Relaxed structures: CdZn3O4

Films of CdZn3O4 with (11-20) faces were cut to different thicknesses. Each has the bulk's composition, and bare surfaces. Indices refer to the conventional cell of the ordered crystal (P3m1). The in-plane lattice was held at the bulk's, and all atoms relaxed.

CdZn3O4 (P3m1), relaxed in PBE (Quantum ESPRESSO):
{"group": "P3m1", "cell": {"a": 3.349, "c": 11.03}, "sites": [["Cd", "1a", 0, 0, 0.2557], ["O", "1a", 0, 0, 0.4586], ["O", "1a", 0, 0, 0.9317], ["O", "1c", "2/3", "1/3", 0.1663], ["O", "1c", "2/3", "1/3", 0.6952], ["Zn", "1a", 0, 0, 0.7511], ["Zn", "1c", "2/3", "1/3", 0.5144], ["Zn", "1c", "2/3", "1/3", 0.9876]]}

The (11-20) surface of CdZn3O4 (P3m1), 5.0 Å film, relaxed in PBE (Quantum ESPRESSO):
24
Lattice="11.0308 0 0 0 5.8014 0 0 0 16.3493" pbc="T T F"
O 9.199 4.992 6.298
O 6.088 2.823 6.541
Cd 8.178 3.131 6.452
O 0.773 2.88 6.564
O 3.438 4.849 6.571
Zn 10.988 4.592 6.726
Zn 2.623 3.14 6.77
Zn 5.279 4.523 6.777
Zn 2.763 0.063 8.175
Cd 8.349 0.067 8.175
Zn 5.476 1.824 8.175
Zn 0.101 1.874 8.175
O 3.443 1.945 8.175
O 9.154 2.096 8.175
O 6.101 5.721 8.175
O 0.74 5.77 8.175
Zn 2.623 3.14 9.579
Zn 5.279 4.523 9.572
Zn 10.988 4.592 9.623
O 6.088 2.823 9.808
O 0.773 2.88 9.786
O 3.438 4.849 9.779
Cd 8.178 3.131 9.898
O 9.199 4.992 10.051

The (11-20) surface of CdZn3O4 (P3m1), 6.7 Å film, relaxed in PBE (Quantum ESPRESSO):
32
Lattice="11.0308 0 0 0 5.8014 0 0 0 18.0239" pbc="T T F"
O 9.211 4.966 6.212
Cd 8.194 3.107 6.409
O 6.093 2.851 6.546
O 0.766 2.913 6.59
O 3.434 4.821 6.593
Zn 10.979 4.626 6.784
Zn 2.612 3.128 6.872
Zn 5.272 4.532 6.88
Cd 8.298 0.034 8.022
Zn 2.745 0.052 8.111
Zn 5.445 1.843 8.099
Zn 0.081 1.887 8.116
O 9.136 2.056 8.114
O 3.427 1.929 8.208
O 6.07 5.746 8.206
O 0.732 5.788 8.186
O 6.07 2.846 9.818
O 0.732 2.887 9.838
O 3.427 4.83 9.816
Zn 2.745 2.952 9.913
Zn 5.445 4.743 9.924
Zn 0.081 4.788 9.908
O 9.136 4.957 9.91
Cd 8.298 2.934 10.002
Zn 5.272 1.631 11.144
Zn 2.612 0.227 11.152
Zn 10.979 1.725 11.24
O 0.766 0.013 11.434
O 3.434 1.92 11.431
O 6.093 5.752 11.478
Cd 8.194 0.207 11.615
O 9.211 2.065 11.812

The (11-20) surface of CdZn3O4 (P3m1), 8.4 Å film, relaxed in PBE (Quantum ESPRESSO):
40
Lattice="11.0308 0 0 0 5.8014 0 0 0 19.6985" pbc="T T F"
O 9.218 4.961 6.16
Cd 8.193 3.106 6.34
O 0.764 2.912 6.599
O 6.097 2.858 6.577
O 3.427 4.83 6.621
Zn 10.977 4.626 6.767
Zn 2.607 3.132 6.867
Zn 5.265 4.535 6.874
Cd 8.306 0.013 7.984
O 9.139 2.035 8.028
Zn 2.739 0.037 8.173
Zn 0.085 1.903 8.156
O 3.42 1.922 8.207
Zn 5.443 1.865 8.159
O 0.723 5.792 8.185
O 6.072 5.764 8.199
O 0.736 2.875 9.849
Zn 2.757 2.914 9.849
O 6.007 2.865 9.849
Cd 8.245 2.904 9.849
Zn 0.098 4.8 9.849
O 3.385 4.84 9.849
Zn 5.405 4.795 9.849
O 9.143 4.923 9.849
Zn 2.739 0.037 11.525
Zn 0.085 1.903 11.542
O 3.42 1.922 11.491
Zn 5.443 1.865 11.539
O 0.723 5.792 11.513
O 6.072 5.764 11.499
Cd 8.306 0.013 11.714
O 9.139 2.035 11.671
Zn 2.607 3.132 12.832
Zn 5.265 4.535 12.824
Zn 10.977 4.626 12.932
O 0.764 2.912 13.099
O 6.097 2.858 13.122
O 3.427 4.83 13.078
Cd 8.193 3.106 13.358
O 9.218 4.961 13.539
